Relaxed structures: AgCu2O4

The Cu and Ag atoms of AgCu2O4 were arranged in different patterns on the sites that they share. All patterns used one cell of 14 atoms with 6 of these sites, and the atoms and the lattice relaxed.

AgCu2O4 (P-1), P-1 order with 67% unlike pairs, relaxed in PBEsol (VASP):
{"group": "P-1", "cell": {"a": 4.098, "b": 4.122, "c": 5.234, "alpha": 89.43, "beta": 89.4, "gamma": 84.22}, "sites": [["Ag", "1a", 0, 0, 0], ["Cu", "1f", 0.5, 0, 0.5], ["Cu", "1g", 0, 0.5, 0.5], ["O", "2i", 0.2396, 0.2394, 0.2665], ["O", "2i", 0.2464, 0.2464, 0.7341]]}

AgCu2O4 (P2/m), relaxed in PBEsol (VASP):
{"group": "P2/m", "cell": {"a": 3.496, "b": 5.053, "c": 4.806, "beta": 90.39}, "sites": [["Ag", "1e", 0.5, 0.5, 0], ["Cu", "1f", 0, 0.5, 0.5], ["Cu", "1g", 0.5, 0, 0.5], ["O", "4o", 0.2445, 0.2495, 0.713]]}

AgCu2O4 (P-1), P-1 order with 50% unlike pairs, relaxed in PBEsol (VASP):
{"group": "P-1", "cell": {"a": 5.699, "b": 6.043, "c": 6.118, "alpha": 108.49, "beta": 111.86, "gamma": 102.99}, "sites": [["Ag", "1e", 0.5, 0.5, 0], ["Ag", "1f", 0.5, 0, 0.5], ["Cu", "1a", 0, 0, 0], ["Cu", "1b", 0, 0, 0.5], ["Cu", "1g", 0, 0.5, 0.5], ["Cu", "1h", 0.5, 0.5, 0.5], ["O", "2i", 0.0927, 0.8657, 0.2421], ["O", "2i", 0.1249, 0.3273, 0.2734], ["O", "2i", 0.3589, 0.1343, 0.7481], ["O", "2i", 0.3766, 0.6305, 0.7296]]}

AgCu2O4 (Imma), relaxed in PBEsol (VASP):
{"group": "Imma", "cell": {"a": 5.954, "b": 10.06, "c": 5.858}, "sites": [["Ag", "4d", 0.25, 0.25, 0.75], ["Cu", "4a", 0, 0, 0], ["Cu", "4c", 0.25, 0.25, 0.25], ["O", "16j", 0.23, 0.124, 0.0193]]}
